Tetragonal TaGa2Al from first principles

The starting structure is that of TaGa3 (I4/mmm), with 1/3 of the Ga replaced by Al in one ordered arrangement.

GPAW relaxed the cell in PBEsol, with GPAW's PBE PAW data sets, plane waves to 450 eV, Gaussian smearing of 0.1 eV. A copy was also relaxed with the machine-learned potential PET-OMat-S.

Computing times, on virtual CPUs of a shared server
Method | k-points | One run
PBEsol (GPAW) | 10×10×10 | 68 s on 2 CPUs
r2SCAN (GPAW) | 10×10×10 | 3.8 min on 2 CPUs
PET-OMat-S | n/a | under 1 s on 1 CPU
One run is the wall time to compute the 4-atom cell from scratch, at fixed geometry with those k-points, plus any analysis of its bands, orbitals and charges, which differs between methods.

The density of states is a broadened average over interpolated bands, and can be 20% or more from the value at the Fermi level itself. The Fermi velocity is from interpolated bands, which at times puts it 10 to 20% too low.

Property | PBEsol | PET-OMat-S
Formation energy (eV/atom) | −0.285 | −0.237
Volume per atom (Å³) | 15.57 | 15.98
Bulk modulus (GPa) | n/a | 133
Density of states at E_F (states/eV per atom) | 0.16 | n/a
Highest phonon at Γ (cm⁻¹) | 300 | 283
Mean Fermi velocity (10⁵ m/s) | 3.9 | n/a

It has no band gap in PBEsol, and the states at the Fermi level are mainly Ta d.

At 0 K, PBEsol finds no imaginary vibration at the zone centre.

{"space_group": "I-4m2 (No. 119)", "abc_angstrom": [3.797, 3.797, 8.64], "angles": [90, 90, 90], "sites": [["Al", "2c", 0, 0.5, 0.25], ["Ga", "2b", 0, 0, 0.5], ["Ga", "2d", 0.5, 0, 0.25], ["Ta", "2a", 0, 0, 0]]}